Relaxed structures: Cu2GaAlSe4

In Cu2GaAlSe4, every Se atom was replaced by S or Te. Each began in the structure of Cu2GaAlSe4, and the atoms and the lattice relaxed within its symmetry.

Cu2GaAlS4 (I-4), relaxed in PBEsol (VASP):
{"group": "I-4", "cell": {"a": 5.272, "c": 10.466}, "sites": [["Al", "2b", 0, 0, 0.5], ["Cu", "2a", 0, 0, 0], ["Cu", "2c", 0, 0.5, 0.25], ["Ga", "2d", 0, 0.5, 0.75], ["S", "8g", 0.2483, 0.7492, 0.3759]]}

Cu2GaAlS4 (I-4), held on the lattice of Cu2GaAlSe4, relaxed in PBEsol (VASP):
{"group": "I-4", "cell": {"a": 5.569, "c": 11.055}, "sites": [["Al", "2b", 0, 0, 0.5], ["Cu", "2a", 0, 0, 0], ["Cu", "2c", 0, 0.5, 0.25], ["Ga", "2d", 0, 0.5, 0.75], ["S", "8g", 0.2443, 0.2474, 0.6237]]}
